Relaxed structures: WMo4

In WMo4, every W atom was replaced by Nb or Ru. Each began in the structure of WMo4, and the atoms and the lattice relaxed within its symmetry.

WMo4 (I4/mmm), unstable to distortion according to a learned potential, relaxed in PBE (VASP):
{"group": "I4/mmm", "cell": {"a": 2.649, "c": 23.152}, "sites": [["Mo", "4e", 0, 0, 0.2], ["Mo", "4e", 0, 0, 0.4002], ["W", "2a", 0, 0, 0]]}

RuMo4 (I4/mmm), unstable to distortion according to a learned potential, relaxed in PBE (VASP):
{"group": "I4/mmm", "cell": {"a": 2.706, "c": 21.38}, "sites": [["Mo", "4e", 0, 0, 0.1963], ["Mo", "4e", 0, 0, 0.4096], ["Ru", "2a", 0, 0, 0]]}
